Relaxed structures: Nb2IrCo3

In Nb2IrCo3, a fraction x of the Ir atoms was replaced by Ru. Every composition used one cell of 24 atoms with 4 of these sites, and the atoms and the lattice relaxed.

Nb8RuIr3Co12 (R-3m), unstable to distortion according to a learned potential, relaxed in PBEsol (VASP):
{"group": "R-3m", "cell": {"a": 9.474, "c": 12.092}, "sites": [["Co", "18g", 0, 0.25, 0.5], ["Co", "18h", 0.0833, 0.1665, 0.1654], ["Ir", "9e", 0, 0.5, 0], ["Nb", "6c", 0, 0, 0.3804], ["Nb", "18h", 0.0003, 0.5002, 0.3799], ["Ru", "3a", 0, 0, 0]]}

Nb4RuIrCo6 (P2/m), relaxed in r2SCAN (VASP):
{"group": "P2/m", "cell": {"a": 4.888, "b": 4.763, "c": 6.824, "beta": 92.04}, "sites": [["Co", "1d", 0.5, 0, 0], ["Co", "1f", 0, 0.5, 0.5], ["Co", "4o", 0.2473, 0.25, 0.7514], ["Ir", "1h", 0.5, 0.5, 0.5], ["Nb", "2m", 0.2401, 0, 0.3805], ["Nb", "2n", 0.2594, 0.5, 0.1208], ["Ru", "1a", 0, 0, 0]]}

Nb4RuIrCo6 (P2/m), relaxed in PBEsol (VASP):
{"group": "P2/m", "cell": {"a": 4.861, "b": 4.737, "c": 6.787, "beta": 92.03}, "sites": [["Co", "1d", 0.5, 0, 0], ["Co", "1f", 0, 0.5, 0.5], ["Co", "4o", 0.2475, 0.2497, 0.7513], ["Ir", "1h", 0.5, 0.5, 0.5], ["Nb", "2m", 0.2413, 0, 0.3798], ["Nb", "2n", 0.2585, 0.5, 0.1211], ["Ru", "1a", 0, 0, 0]]}

Nb8Ru3IrCo12 (R-3m), unstable to distortion according to a learned potential, relaxed in PBEsol (VASP):
{"group": "R-3m", "cell": {"a": 9.478, "c": 12.014}, "sites": [["Co", "18g", 0, 0.25, 0.5], ["Co", "18h", 0.0834, 0.1668, 0.168], ["Ir", "3a", 0, 0, 0], ["Nb", "6c", 0, 0, 0.3784], ["Nb", "18h", 0.0002, 0.5001, 0.6214], ["Ru", "9e", 0, 0.5, 0]]}
